Relaxed structures: Au3InSn3Bi

In Au3InSn3Bi, every Au atom was replaced by Cu or Ag. Each began in the structure of Au3InSn3Bi, and the atoms and the lattice relaxed within its symmetry.

Au3InSn3Bi (Pmmm), unstable to distortion according to a learned potential, relaxed in r2SCAN (VASP):
{"group": "Pmmm", "cell": {"a": 4.125, "b": 5.924, "c": 8.205}, "sites": [["Au", "1d", 0.5, 0, 0.5], ["Au", "2r", 0, 0.5, 0.2517], ["Bi", "1b", 0.5, 0, 0], ["In", "1h", 0.5, 0.5, 0.5], ["Sn", "1f", 0.5, 0.5, 0], ["Sn", "2q", 0, 0, 0.2789]]}

Cu3InSn3Bi (Pmm2), held on the lattice of Au3InSn3Bi, relaxed in PBEsol (VASP) (doubtful: a control may not isolate what it is meant to, or may not be quite as described):
{"group": "Pmm2", "cell": {"a": 5.859, "b": 8.136, "c": 4.088}, "sites": [["Bi", "1a", 0, 0, 0.5654], ["Cu", "1b", 0, 0.5, 0.552], ["Cu", "2h", 0.5, 0.2966, 0.0128], ["In", "1d", 0.5, 0.5, 0.5125], ["Sn", "1c", 0.5, 0, 0.2408], ["Sn", "2g", 0, 0.2944, 0.0519]]}
